Computed properties of SrMg2Rh (R3m)

This crystal was derived from SrMg2Pt (R3m) by replacing Pt by Rh.

Method
The geometry is from r2SCAN (our DFT code, 500 eV cutoff) under symmetry constraints. Values from PBEsol (our DFT code) follow a separate relaxation.

Computing times, on virtual CPUs of a shared AMD EPYC server
Method | k-points | One run
r2SCAN (our DFT code) | 10×10×10 | 74 s on 1 CPU
PBEsol (our DFT code) | 10×10×10 | 35 s on 1 CPU
v2-sregTM (VASP) | 10×10×10 | not given
r2SCAN+SOC (our DFT code) | 10×10×10 | 2.4 min on 1 CPU
HSE06 (our DFT code) | 8×8×8 | 68 s on 4 CPUs
One run is the wall time to compute the 4-atom cell from scratch, at fixed geometry with those k-points, plus any analysis of its bands, orbitals and charges, which differs between methods.

The plasma energy is the unscreened one, from the bands' slopes on the Fermi surface, which was sampled on a fine grid of its own, and not on the k-mesh. It is not the plasmon's energy, which is shifted by transitions between bands. Among metals that have been measured, Drude fits to optical data mostly come within 10% of such values for simple and noble metals. They are up to about 40% lower for transition metals and their compounds, and lower still for strongly correlated ones. The mean over directions is a root mean square. The resistivity is only the part that phonons cause in a perfect, ordered crystal, by the Boltzmann equation with harmonic phonons and no thermal expansion. In tests, half of 74 compounds measured 1.1 to 2 times r2SCAN's value, or 1.2 to 2.1 times PBEsol's, in part from their defects. A quarter measured more, carbides often several times as much, and a few about a third less than was computed. The mean over directions is the inverse of the mean conductivity, and is near a polycrystal's value.

Structure
data_SrMg2Rh
_symmetry_space_group_name_H-M 'R3m'
_symmetry_Int_Tables_number 160
_cell_length_a 4.606
_cell_length_b 4.606
_cell_length_c 16.953
_cell_angle_alpha 90
_cell_angle_beta 90
_cell_angle_gamma 120
loop_
_atom_site_label
_atom_site_fract_x
_atom_site_fract_y
_atom_site_fract_z
Mg1 0 0 0.1955
Mg2 0 0 0.4718
Sr1 0 0 0.9997
Rh1 0 0 0.8133

Stability
At 0 K, r2SCAN finds no imaginary vibration in a supercell of 256 atoms.

Properties
Property | Method and value
Formation energy (eV/atom) | r2SCAN gives −0.233, PBEsol gives −0.187
Volume per atom (Å³) | r2SCAN gives 25.96, PBEsol gives 25.12
Resistivity from phonons at 300 K (mean over directions), in μΩ cm | r2SCAN gives 21.7, PBEsol gives 22.3
Drude plasma energy (mean over directions), in eV | r2SCAN gives 3.98, PBEsol gives 3.98

It has no band gap in r2SCAN. It has none in HSE06 either.